Crystal record: Hf2ZrS3 (R32)

This crystal was modelled from HfS (P-6m2) by replacing 33.3% of the Hf by Zr in an ordered pattern.

Method
We optimised the atoms and lattice with plane-wave PBE in VASP, keeping the symmetry. For comparison we relaxed it with the machine-learned potential MACE-MPA-0.

Computing times, on virtual CPUs of a shared server
Method | k-points | One run
PBE (VASP) | 9×9×9 | 2.7 min on 1 CPU
MACE-MPA-0 | n/a | under 1 s on 1 CPU
One run is the wall time to compute the 6-atom cell from scratch, at fixed geometry with those k-points, plus any analysis of its bands, orbitals and charges, which differs between methods.

The formation energy's elemental references include the S8 molecule.

Structure
The crystal is trigonal (R32). Its primitive cell in POSCAR format:
Hf2ZrS3
1.0
3.4125 0 3.4525
-1.7063 2.9553 3.4525
-1.7063 -2.9553 3.4525
S Zr Hf
3 1 2
Direct
0.5 0.1694 0.8306
0.8306 0.5 0.1694
0.1694 0.8306 0.5
0 0 0
0.3327 0.3327 0.3327
0.6673 0.6673 0.6673

Hf has 6 S at 2.61 to 2.62 Å; Zr has 6 S at 2.63 Å.

Properties
Formation energy (eV/atom): PBE gives −1.554, MACE-MPA-0 gives −1.491
Volume per atom (Å³): PBE gives 17.41, MACE-MPA-0 gives 17.31
Bulk modulus (GPa): MACE-MPA-0 gives 169

It has no band gap in PBE.

Stability
At 0 K, MACE-MPA-0 finds no imaginary vibration in a supercell of 48 atoms.